Relaxed structures from a DFT study of Cd on Ga's site in ZnInGaO4 (R3m)

They can include metastable forms and reference structures, such as a clean host or a free molecule. Learned potentials proposed many of the starting structures, and made any amorphous part.

A periodic cell (CdGa8In9O36Zn9, charge -1), relaxed in r2SCAN:
63
Lattice="-4.966 -8.6013 0 4.966 -8.6013 0 -1.6553 -4.7785 8.5883" pbc="T T T"
Zn -0.039 -11.451 0.015
Zn -4.961 -8.607 0
Zn -3.318 -5.774 0.006
Zn -1.625 -2.843 0.008
O 1.654 -12.425 0.239
O -0.034 -15.304 0.54
O -1.691 -12.452 0.536
O 0.002 -9.516 0.537
O 3.301 -9.521 0.54
O -1.626 -6.705 0.528
O 0.027 -3.85 0.527
O -3.303 -9.567 0.565
O 1.651 -6.693 0.554
O 0.011 -17.21 2.498
Ga -0.018 -15.331 2.539
O 1.656 -14.586 2.478
O -1.655 -14.344 2.513
Ga -1.691 -12.431 2.52
Cd 1.663 -12.429 2.471
O -3.308 -11.463 2.521
O -0.207 -11.35 2.455
O 3.529 -11.344 2.467
Ga -3.312 -9.558 2.541
Ga -0.014 -9.525 2.521
Ga 3.336 -9.523 2.539
O -1.662 -8.609 2.52
O 1.662 -8.6 2.517
Ga -1.632 -6.724 2.519
Ga 1.657 -6.693 2.521
O 0.007 -5.741 2.494
Ga 0.04 -3.829 2.518
O -1.648 -18.135 4.508
O -3.317 -15.289 4.467
O -0.021 -15.312 4.508
O -4.958 -12.452 4.479
O -1.665 -12.442 4.485
O -3.325 -9.551 4.491
O 0.008 -9.543 4.487
O -1.627 -6.688 4.481
O 1.659 -12.426 4.65
In -1.663 -14.338 5.55
In -3.316 -11.475 5.53
In -1.655 -8.596 5.534
In 1.654 -8.595 5.548
In -0.005 -17.2 5.638
In 1.658 -14.341 5.558
In -0.003 -11.469 5.558
In 3.316 -11.471 5.562
In 0.002 -5.736 5.551
O -1.699 -16.223 6.618
O -3.317 -13.38 6.608
O -0.03 -13.389 6.619
O -4.962 -10.552 6.605
O -1.661 -10.512 6.591
O 1.646 -10.484 6.621
O -3.276 -7.629 6.607
O -0.003 -7.642 6.607
O -1.628 -4.797 6.635
Zn -3.316 -13.386 8.568
Zn 0 -13.377 8.569
Zn -1.651 -10.521 8.557
Zn 1.648 -10.523 8.572
Zn -0.001 -7.646 8.567

A periodic cell (CdGa8In9O36Zn9, charge +1), relaxed in r2SCAN:
63
Lattice="-4.966 -8.6013 0 4.966 -8.6013 0 -1.6553 -4.7785 8.5883" pbc="T T T"
Zn -0.292 -11.296 0.011
Zn -4.912 -8.64 0.011
Zn 1.674 -8.594 0.016
Zn 3.259 -5.743 0.006
Zn -3.286 -6.046 0.06
O -0.103 -15.347 0.498
O -1.778 -12.463 0.508
O 3.35 -9.521 0.543
O -0.015 -9.444 0.517
O -1.525 -6.736 0.53
O -3.239 -9.56 0.567
O 1.623 -6.689 0.558
O 0.099 -3.821 0.561
O 2.452 -11.981 1.169
O 1.633 -14.664 2.213
O -0.267 -11.344 2.203
O 3.244 -11.523 2.395
O -0.014 -17.268 2.493
Ga -0.065 -15.393 2.505
O -1.659 -14.338 2.492
Ga -1.765 -12.424 2.5
Ga -3.3 -9.564 2.525
Ga 3.284 -9.556 2.508
Ga -0.013 -9.526 2.504
O 1.658 -8.604 2.483
Ga -1.618 -6.725 2.508
Ga 1.657 -6.695 2.51
Ga 0.009 -3.85 2.508
O -3.362 -11.458 2.575
O -1.654 -8.606 2.616
O 0.014 -5.735 2.572
Cd 1.215 -12.695 2.84
O 0.047 -9.628 4.446
O -1.708 -6.628 4.449
O -1.639 -18.223 4.459
O -3.275 -15.32 4.462
O 0.015 -15.286 4.461
O -1.598 -12.414 4.455
O -5.044 -12.35 4.459
O -3.351 -9.554 4.472
O 1.672 -12.409 4.832
In -1.639 -8.605 5.391
In -0.006 -5.722 5.448
In -0.012 -17.211 5.538
In -1.648 -14.333 5.521
In -3.31 -11.451 5.491
In 1.66 -8.617 5.524
In 1.661 -14.342 5.668
In 3.323 -11.453 5.721
In -0.017 -11.45 5.693
O -3.332 -13.362 6.525
O -0.025 -7.633 6.521
O -1.686 -10.463 6.577
O -3.289 -7.68 6.552
O -1.642 -16.26 6.67
O -0.054 -13.42 6.657
O -4.941 -10.477 6.726
O 1.651 -10.434 6.66
O -1.573 -4.828 6.661
Zn -2.99 -7.501 8.389
Zn -3.302 -13.361 8.474
Zn -1.628 -10.477 8.527
Zn -0.002 -7.609 8.47

A periodic cell (CdGa8In9O36Zn9, atomic moments summing to 0.9 μB), relaxed in r2SCAN:
63
Lattice="-4.966 -8.6013 0 4.966 -8.6013 0 -1.6553 -4.7785 8.5883" pbc="T T T"
Zn -0.048 -11.443 0.019
Zn -4.953 -8.614 0.005
Zn -3.307 -5.789 0.033
Zn 3.3 -5.74 0
Zn -1.609 -2.846 0.031
O 1.653 -12.426 0.338
O -0.044 -15.313 0.53
O -1.706 -12.452 0.525
O -0.004 -9.504 0.527
O 3.304 -9.514 0.532
O -1.608 -6.718 0.53
O 0.043 -3.855 0.53
O -3.297 -9.569 0.561
O 1.65 -6.691 0.557
O -0.184 -11.365 2.346
O 1.655 -14.553 2.374
O 3.498 -11.362 2.385
O 0.01 -17.21 2.502
Ga -0.021 -15.33 2.534
O -1.653 -14.343 2.511
Ga -1.696 -12.433 2.518
Cd 1.655 -12.425 2.546
O -3.308 -11.463 2.535
Ga -3.31 -9.561 2.534
Ga -0.014 -9.52 2.518
Ga 3.332 -9.523 2.535
O -1.661 -8.61 2.535
O 1.661 -8.603 2.514
Ga -1.629 -6.726 2.519
Ga 1.658 -6.693 2.52
O 0.007 -5.739 2.519
Ga 0.043 -3.83 2.519
O -1.65 -18.164 4.5
O -3.304 -15.296 4.468
O 0.006 -15.293 4.497
O -4.985 -12.421 4.479
O -1.634 -12.428 4.474
O 0.011 -9.578 4.474
O -3.329 -9.55 4.489
O -1.67 -6.676 4.477
O 1.658 -12.426 4.651
In -1.658 -14.335 5.543
In -3.312 -11.47 5.527
In -1.657 -8.601 5.525
In 1.653 -8.601 5.543
In -0.003 -5.734 5.524
In -0.003 -17.2 5.599
In 1.656 -14.355 5.619
In -0.018 -11.46 5.607
In 3.327 -11.462 5.618
O -1.678 -16.234 6.626
O -3.32 -13.377 6.583
O -0.023 -13.386 6.629
O -4.953 -10.525 6.639
O -1.672 -10.503 6.598
O 1.649 -10.492 6.631
O -3.293 -7.653 6.637
O -0.008 -7.641 6.581
O -1.631 -4.794 6.634
Zn -3.32 -13.385 8.543
Zn -0.005 -7.641 8.542
Zn -0.002 -13.374 8.587
Zn -1.649 -10.52 8.562

A periodic cell (CdGa24In25O100Zn25, charge -1), relaxed in r2SCAN:
175
Lattice="-8.2766 -4.7785 8.5883 0 9.557 8.5883 -8.2766 4.7785 -8.5883" pbc="T T T"
Ga -6.625 3.826 -6.05
O -8.274 4.778 -6.092
Ga -9.924 3.826 -6.05
Ga -8.275 6.682 -6.05
O -9.918 3.831 -4.099
O -6.632 3.83 -4.1
O -8.275 6.675 -4.1
In -13.24 1.911 -3.035
In -9.931 1.911 -3.039
In -6.62 1.911 -3.038
In -3.309 1.911 -3.034
In -11.586 4.779 -3.036
In -4.964 4.779 -3.037
In -9.931 7.645 -3.037
In -6.619 7.646 -3.039
In -8.274 10.512 -3.036
In -8.275 4.779 -2.947
O -8.276 2.828 -1.984
O -11.593 2.863 -1.988
O -4.957 2.863 -1.986
O -9.965 5.754 -1.981
O -6.585 5.755 -1.983
O -8.275 8.61 -1.988
Zn -8.275 2.821 0.012
Zn -11.595 2.86 -0.02
Zn -4.954 2.861 -0.017
Zn -9.968 5.756 0.016
Zn -6.578 5.758 0.014
Zn -8.274 8.613 -0.021
O -8.272 4.778 0.253
O -9.971 1.885 0.531
O -6.577 1.885 0.535
O -11.632 4.753 0.533
O -4.918 4.755 0.535
O -9.931 7.699 0.534
O -6.618 7.697 0.531
O -13.256 1.903 0.558
O -3.293 1.902 0.559
O -8.275 10.53 0.558
Ga -11.597 -0.967 2.529
Ga -8.275 -0.955 2.53
Ga -4.953 -0.968 2.529
O -13.244 -0.004 2.512
O -9.948 -0.04 2.511
O -6.601 -0.042 2.514
O -3.304 -0.005 2.512
Ga -13.242 1.91 2.528
Ga -9.954 1.862 2.523
Ga -6.594 1.861 2.525
Ga -3.307 1.91 2.529
O -8.274 2.609 2.473
O -14.9 2.864 2.513
O -11.59 2.862 2.508
O -4.957 2.863 2.508
O -1.648 2.865 2.513
Ga -14.91 4.774 2.528
Ga -11.638 4.782 2.523
Cd -8.27 4.777 2.471
Ga -4.907 4.782 2.525
Ga -1.637 4.774 2.529
O -13.283 5.739 2.513
O -3.263 5.739 2.514
O -10.148 5.86 2.458
O -6.395 5.864 2.466
Ga -13.24 7.645 2.53
Ga -3.31 7.645 2.53
Ga -9.959 7.69 2.523
Ga -6.589 7.692 2.523
O -11.611 8.636 2.514
O -8.273 8.607 2.51
O -4.938 8.637 2.512
Ga -11.589 10.527 2.528
Ga -8.275 10.514 2.528
Ga -4.96 10.528 2.529
O -9.93 11.473 2.513
O -6.618 11.473 2.513
O -11.592 -0.961 4.48
O -8.275 -0.955 4.481
O -4.958 -0.962 4.48
O -13.241 1.912 4.473
O -9.952 1.901 4.492
O -6.598 1.899 4.493
O -3.31 1.912 4.474
O -14.904 4.777 4.479
O -11.603 4.768 4.491
O -4.944 4.767 4.493
O -1.646 4.776 4.48
O -13.241 7.646 4.481
O -3.31 7.646 4.481
O -9.931 7.666 4.491
O -6.621 7.669 4.492
O -11.588 10.52 4.479
O -8.276 10.513 4.473
O -4.962 10.521 4.48
O -8.275 4.78 4.643
In -13.244 5.73 5.55
In -11.583 8.606 5.55
In -8.276 -2.865 5.552
In -9.936 -0.001 5.552
In -6.614 -0.002 5.551
In -11.591 2.866 5.558
In -8.274 2.859 5.568
In -4.96 2.865 5.56
In -9.937 5.738 5.572
In -6.612 5.738 5.571
In -3.305 5.73 5.551
In -14.895 8.601 5.553
In -8.277 8.607 5.557
In -4.967 8.606 5.552
In -1.656 8.601 5.553
O -9.927 -1.914 6.613
O -6.622 -1.916 6.612
O -11.584 0.95 6.615
O -8.274 0.947 6.615
O -4.966 0.948 6.615
O -13.246 3.829 6.614
O -9.959 3.805 6.641
O -6.591 3.806 6.642
O -3.303 3.828 6.615
O -14.898 6.694 6.612
O -11.595 6.695 6.615
O -8.275 6.725 6.642
O -4.956 6.694 6.615
O -1.651 6.694 6.612
O -13.245 9.556 6.612
O -9.938 9.559 6.614
O -6.614 9.559 6.615
O -3.305 9.556 6.613
Zn -9.926 -1.914 8.581
Zn -6.623 -1.914 8.58
Zn -11.568 0.957 8.58
Zn -8.274 0.96 8.578
Zn -4.98 0.956 8.579
Zn -13.232 3.838 8.579
Zn -9.932 3.821 8.591
Zn -6.616 3.821 8.592
Zn -3.317 3.837 8.579
Zn -14.897 6.694 8.579
Zn -11.582 6.689 8.578
Zn -8.274 6.693 8.592
Zn -4.967 6.688 8.578
Zn -1.653 6.694 8.579
Zn -9.938 9.543 8.579
Zn -6.612 9.543 8.58
Zn -13.245 9.555 8.579
Zn -3.305 9.554 8.581
O -8.275 -2.87 9.149
O -9.914 -0.007 9.146
O -6.634 -0.008 9.145
O -13.24 5.752 9.145
O -3.31 5.751 9.145
O -14.899 8.603 9.148
O -11.599 8.593 9.145
O -4.951 8.592 9.145
O -1.651 8.602 9.149
O -11.587 2.867 9.153
O -8.274 2.867 9.154
O -4.961 2.866 9.153
O -9.93 5.735 9.154
O -6.619 5.734 9.154
O -8.275 8.604 9.153
O -8.273 0.961 11.102
Ga -8.275 2.868 11.119
O -9.928 3.823 11.103
O -6.62 3.823 11.102
Ga -9.929 5.733 11.118
Ga -6.621 5.733 11.118
O -11.58 6.687 11.102
O -8.274 6.688 11.103
O -4.968 6.686 11.101
O -8.276 2.869 13.069
O -9.929 5.733 13.068
O -6.622 5.733 13.069
O -8.275 4.779 15.201
Zn -8.275 4.778 17.171

A periodic cell (CdGa8In9O36Zn9, charge -1), relaxed in HSE06:
63
Lattice="-4.966 -8.6013 0 4.966 -8.6013 0 -1.6553 -4.7785 8.5883" pbc="T T T"
Zn -0.033 -11.452 0.009
Zn -1.629 -2.848 0.001
O 1.654 -12.426 0.27
O -0.032 -15.3 0.538
O -1.689 -12.446 0.541
O 0 -9.521 0.541
O 3.3 -9.526 0.537
O -1.626 -6.703 0.53
O 0.025 -3.847 0.529
O -3.305 -9.564 0.568
O 1.653 -6.692 0.563
O 0.007 -17.208 2.501
Ga -0.013 -15.328 2.538
O 1.655 -14.571 2.479
O -1.653 -14.341 2.52
Ga -1.687 -12.424 2.524
Cd 1.663 -12.43 2.481
O -3.309 -11.465 2.527
O -0.192 -11.359 2.466
O 3.514 -11.352 2.472
Ga -3.312 -9.558 2.539
Ga -0.018 -9.533 2.524
Ga 3.334 -9.53 2.538
O -1.659 -8.607 2.526
O 1.66 -8.603 2.522
Ga -1.64 -6.723 2.522
Ga 1.656 -6.692 2.526
O 0.003 -5.738 2.503
Ga 0.035 -3.823 2.521
O -1.65 -18.139 4.507
O -3.316 -15.29 4.472
O -0.017 -15.31 4.507
O -4.958 -12.45 4.485
O -1.662 -12.442 4.49
O -3.322 -9.553 4.488
O 0.01 -9.547 4.491
O -1.63 -6.689 4.486
O 1.66 -12.428 4.642
In -1.66 -14.339 5.547
In -3.313 -11.477 5.529
In -1.651 -8.598 5.531
In 1.654 -8.598 5.546
In 0.001 -5.736 5.548
In -0.007 -17.2 5.625
In 1.658 -14.342 5.561
In -0.003 -11.469 5.561
In 3.316 -11.471 5.563
O -1.694 -16.226 6.604
O -3.316 -13.382 6.599
O -0.028 -13.389 6.614
O -4.961 -10.547 6.589
O -1.66 -10.512 6.586
O 1.648 -10.486 6.615
O -3.28 -7.634 6.59
O -0.001 -7.641 6.598
O -1.628 -4.796 6.623
Zn -3.315 -13.382 8.565
Zn -0.004 -13.376 8.57
Zn -4.971 -10.547 8.587
Zn -1.651 -10.519 8.56
Zn 1.648 -10.516 8.572
Zn -0.002 -7.645 8.564
Zn -1.654 -4.782 8.583

A periodic cell (CdGa8In9O36Zn9, net moment 1 μB), relaxed in HSE06:
63
Lattice="-4.966 -8.6013 0 4.966 -8.6013 0 -1.6553 -4.7785 8.5883" pbc="T T T"
Zn -3.309 -5.827 0.009
Zn -1.577 -2.825 0.011
O 1.652 -12.428 0.353
O -0.039 -15.306 0.535
O -1.693 -12.447 0.538
O -0.001 -9.518 0.537
O 3.3 -9.518 0.534
O -1.615 -6.71 0.54
O 0.036 -3.854 0.538
O -3.303 -9.566 0.565
O 1.647 -6.689 0.569
O 1.654 -14.531 2.42
O -0.157 -11.38 2.414
O 3.476 -11.374 2.41
O 0.006 -17.209 2.511
Ga -0.019 -15.325 2.531
O -1.653 -14.342 2.518
Ga -1.689 -12.429 2.521
Cd 1.66 -12.43 2.531
O -3.31 -11.468 2.538
Ga -3.309 -9.561 2.53
Ga -0.015 -9.53 2.521
Ga 3.327 -9.528 2.531
O -1.658 -8.607 2.534
O 1.659 -8.604 2.521
Ga -1.636 -6.723 2.527
Ga 1.655 -6.693 2.527
O 0.001 -5.737 2.539
Ga 0.036 -3.827 2.525
O -1.654 -18.163 4.494
O -3.304 -15.298 4.477
O 0.001 -15.296 4.495
O -4.979 -12.422 4.488
O -1.645 -12.434 4.478
O -3.32 -9.553 4.482
O 0.01 -9.565 4.478
O -1.664 -6.688 4.49
O 1.661 -12.428 4.617
In -1.656 -14.333 5.548
In -3.307 -11.471 5.53
In -1.652 -8.609 5.534
In 1.65 -8.609 5.546
In -0.003 -5.735 5.535
In -0.003 -17.206 5.567
In 1.654 -14.349 5.604
In -0.016 -11.46 5.582
In 3.319 -11.463 5.607
O -1.667 -16.243 6.608
O -3.32 -13.379 6.584
O -0.02 -13.383 6.61
O -4.957 -10.517 6.62
O -1.667 -10.51 6.59
O 1.647 -10.499 6.614
O -3.304 -7.655 6.619
O -0.005 -7.641 6.584
O -1.635 -4.792 6.619
Zn -0.003 -7.645 8.55
Zn -1.737 -16.203 8.586
Zn -3.317 -13.383 8.552
Zn -0.007 -13.366 8.574
Zn -1.649 -10.521 8.558
Zn 1.637 -10.52 8.578
Zn -1.648 -4.786 8.585

A periodic cell (CdGa8In9O36Zn9, charge +1), relaxed in HSE06:
63
Lattice="-4.966 -8.6013 0 4.966 -8.6013 0 -1.6553 -4.7785 8.5883" pbc="T T T"
Zn 1.668 -8.594 0.001
Zn -3.297 -6.079 0.029
O -0.091 -15.332 0.512
O -1.751 -12.464 0.513
O -0.011 -9.464 0.524
O 3.352 -9.498 0.547
O -1.553 -6.733 0.528
O -3.261 -9.561 0.565
O 1.633 -6.692 0.56
O 0.101 -3.832 0.554
O 2.51 -11.939 1.231
O 1.63 -14.653 2.256
O -0.269 -11.346 2.251
O 3.3 -11.485 2.391
O -0.009 -17.254 2.505
Ga -0.058 -15.384 2.522
O -1.661 -14.341 2.499
Ga -1.757 -12.425 2.513
Ga -3.304 -9.563 2.527
Ga -0.023 -9.531 2.516
Ga 3.291 -9.527 2.508
O 1.65 -8.607 2.493
Ga -1.63 -6.731 2.517
Ga 1.655 -6.697 2.511
O 0.006 -5.744 2.544
Ga 0.028 -3.862 2.505
O -3.353 -11.459 2.558
O -1.66 -8.609 2.582
Cd 1.246 -12.67 2.804
O -1.644 -18.212 4.462
O -3.288 -15.314 4.467
O 0.004 -15.294 4.478
O -5.029 -12.37 4.456
O -1.62 -12.422 4.467
O -3.343 -9.558 4.485
O 0.03 -9.61 4.461
O -1.696 -6.647 4.461
O 1.661 -12.42 4.797
In -1.641 -8.605 5.428
In -0.017 -17.21 5.543
In -1.654 -14.338 5.521
In -3.315 -11.465 5.5
In 1.657 -8.612 5.521
In -0.007 -5.727 5.472
In 1.655 -14.346 5.651
In -0.022 -11.46 5.672
In 3.319 -11.46 5.678
O -3.333 -13.369 6.533
O -0.02 -7.637 6.53
O -0.054 -13.418 6.64
O -1.686 -10.48 6.572
O 1.649 -10.448 6.63
O -3.298 -7.673 6.559
O -1.589 -4.819 6.638
O -1.648 -16.263 6.652
O -4.954 -10.486 6.692
Zn -2.977 -7.479 8.4
Zn -3.303 -13.37 8.489
Zn -1.633 -10.495 8.532
Zn 0.007 -7.621 8.484
Zn -1.964 -16.065 8.576
Zn -6.576 -13.396 8.583
Zn 1.608 -10.524 8.573

A periodic cell (CdGa8In9O36Zn9, charge +1), relaxed in DD-RSH-CAM:
63
Lattice="-4.966 -8.6013 0 4.966 -8.6013 0 -1.6553 -4.7785 8.5883" pbc="T T T"
Zn 1.659 -8.592 0.003
Zn -3.299 -6.096 0.021
O -0.084 -15.329 0.522
O -1.742 -12.461 0.523
O -0.018 -9.47 0.534
O -1.566 -6.737 0.534
O -3.271 -9.564 0.568
O 3.351 -9.49 0.552
O 1.635 -6.691 0.567
O 0.104 -3.835 0.555
O 2.55 -11.917 1.263
O 1.627 -14.643 2.275
O -0.268 -11.348 2.272
O 3.344 -11.457 2.384
O -0.007 -17.244 2.503
Ga -0.053 -15.377 2.525
O -1.661 -14.342 2.497
Ga -1.75 -12.425 2.518
O -3.346 -11.462 2.55
Ga -3.308 -9.564 2.526
Ga -0.031 -9.532 2.52
Ga 3.295 -9.51 2.506
O 1.646 -8.608 2.488
Ga -1.639 -6.735 2.52
Ga 1.652 -6.698 2.512
O 0.001 -5.748 2.527
Ga 0.041 -3.867 2.504
O -1.665 -8.611 2.569
Cd 1.284 -12.643 2.802
O -1.647 -18.206 4.459
O -3.296 -15.313 4.462
O -0.001 -15.297 4.481
O -5.023 -12.382 4.451
O -1.628 -12.427 4.469
O -3.344 -9.562 4.484
O 0.021 -9.604 4.463
O -1.692 -6.656 4.462
O 1.652 -12.425 4.8
In -1.646 -8.606 5.436
In -0.018 -17.21 5.537
In -1.658 -14.339 5.517
In -3.318 -11.471 5.497
In 1.652 -8.611 5.516
In -0.011 -5.731 5.478
In 1.651 -14.349 5.646
In -0.026 -11.463 5.668
In 3.315 -11.466 5.663
O -3.334 -13.373 6.529
O -0.02 -7.64 6.527
O -1.655 -16.264 6.637
O -0.059 -13.421 6.633
O -1.687 -10.487 6.566
O 1.647 -10.45 6.62
O -3.301 -7.669 6.558
O -1.594 -4.821 6.629
O -4.962 -10.497 6.669
Zn -2.965 -7.469 8.407
Zn -3.305 -13.373 8.495
Zn -1.636 -10.504 8.54
Zn 0.011 -7.632 8.494
Zn -1.974 -16.059 8.574
Zn -6.584 -13.389 8.583
Zn 1.612 -10.524 8.574

A periodic cell (CdGa8In9O36Zn9, charge -1), relaxed in DD-RSH-CAM:
63
Lattice="-4.966 -8.6013 0 4.966 -8.6013 0 -1.6553 -4.7785 8.5883" pbc="T T T"
Zn -0.03 -11.454 0.008
Zn -1.631 -2.851 0
O 1.655 -12.427 0.288
O -0.031 -15.3 0.545
O 3.301 -9.528 0.545
O -1.627 -6.704 0.539
O 0.026 -3.846 0.539
O -1.687 -12.444 0.551
O -3.304 -9.564 0.576
O -0.001 -9.523 0.55
O 1.654 -6.692 0.573
O 0.006 -17.208 2.5
Ga -0.01 -15.329 2.538
O 1.655 -14.575 2.478
O -1.653 -14.341 2.518
Ga -1.687 -12.42 2.527
Cd 1.662 -12.43 2.496
O -3.31 -11.466 2.525
O -0.196 -11.357 2.467
O 3.517 -11.351 2.471
Ga -3.312 -9.558 2.539
Ga -0.021 -9.535 2.527
Ga 3.336 -9.532 2.538
O -1.659 -8.607 2.524
O 1.659 -8.604 2.52
Ga -1.642 -6.724 2.524
Ga 1.655 -6.692 2.529
O 0.002 -5.738 2.503
Ga 0.034 -3.82 2.524
O -1.652 -18.141 4.504
O -3.316 -15.29 4.47
O -0.017 -15.307 4.505
O -4.958 -12.448 4.484
O -1.663 -12.441 4.49
O -3.318 -9.555 4.484
O 0.008 -9.547 4.491
O -1.631 -6.69 4.485
O 1.659 -12.428 4.657
In -1.66 -14.339 5.541
In -3.313 -11.477 5.524
In -1.651 -8.598 5.526
In 1.654 -8.598 5.54
In 0 -5.736 5.541
In -0.007 -17.2 5.608
In 1.658 -14.343 5.561
In -0.004 -11.469 5.562
In 3.316 -11.47 5.563
O -1.691 -16.228 6.59
O -3.317 -13.383 6.588
O -0.031 -13.39 6.609
O -4.961 -10.542 6.576
O -1.66 -10.512 6.578
O 1.647 -10.483 6.609
O -3.284 -7.637 6.577
O -0.001 -7.641 6.588
O -1.625 -4.797 6.616
Zn -3.313 -13.382 8.567
Zn -0.005 -13.377 8.577
Zn -4.969 -10.544 8.586
Zn -1.651 -10.518 8.567
Zn 1.649 -10.514 8.578
Zn -0.001 -7.647 8.567
Zn -1.654 -4.782 8.587

A periodic cell (CdGa8In9O36Zn9, net moment 1 μB), relaxed in DD-RSH-CAM:
63
Lattice="-4.966 -8.6013 0 4.966 -8.6013 0 -1.6553 -4.7785 8.5883" pbc="T T T"
Zn -4.957 -8.61 0.009
Zn 3.289 -5.736 0
O 1.652 -12.426 0.223
O -0.045 -15.311 0.546
O -1.701 -12.442 0.55
O -0.01 -9.514 0.549
O 3.302 -9.512 0.546
O -1.609 -6.717 0.544
O 0.044 -3.855 0.543
O -3.3 -9.567 0.581
O 1.646 -6.689 0.58
O 1.656 -14.532 2.389
O -0.156 -11.381 2.391
O 3.479 -11.375 2.385
O 0.005 -17.209 2.515
Ga -0.014 -15.323 2.537
O -1.652 -14.34 2.516
Ga -1.685 -12.424 2.529
O -3.31 -11.468 2.531
Ga -3.307 -9.562 2.538
Ga -0.018 -9.536 2.529
Ga 3.328 -9.533 2.537
O -1.658 -8.607 2.529
O 1.658 -8.607 2.517
Ga -1.639 -6.724 2.532
Ga 1.655 -6.693 2.531
O -0.001 -5.737 2.529
Ga 0.035 -3.824 2.531
Cd 1.663 -12.431 2.607
O -1.652 -18.169 4.495
O -3.306 -15.297 4.475
O 0.007 -15.295 4.496
O -4.982 -12.419 4.488
O -1.643 -12.428 4.481
O -3.321 -9.554 4.485
O 0.006 -9.57 4.481
O -1.669 -6.685 4.489
O 1.661 -12.43 4.715
In -1.657 -14.333 5.532
In -3.31 -11.475 5.52
In -1.651 -8.604 5.521
In 1.65 -8.607 5.531
In -0.004 -5.734 5.521
In -0.005 -17.204 5.55
In 1.655 -14.343 5.62
In -0.009 -11.465 5.601
In 3.315 -11.468 5.621
O -1.671 -16.241 6.592
O -3.321 -13.381 6.573
O -0.045 -13.398 6.622
O -4.955 -10.52 6.61
O -1.669 -10.508 6.579
O 1.647 -10.468 6.623
O -3.301 -7.654 6.609
O -0.005 -7.639 6.573
O -1.609 -4.807 6.634
Zn -1.811 -16.161 8.564
Zn -3.316 -13.384 8.551
Zn -0.013 -13.366 8.586
Zn -4.964 -10.689 8.582
Zn -1.644 -10.523 8.56
Zn -3.16 -7.564 8.584
Zn -0.002 -7.645 8.551
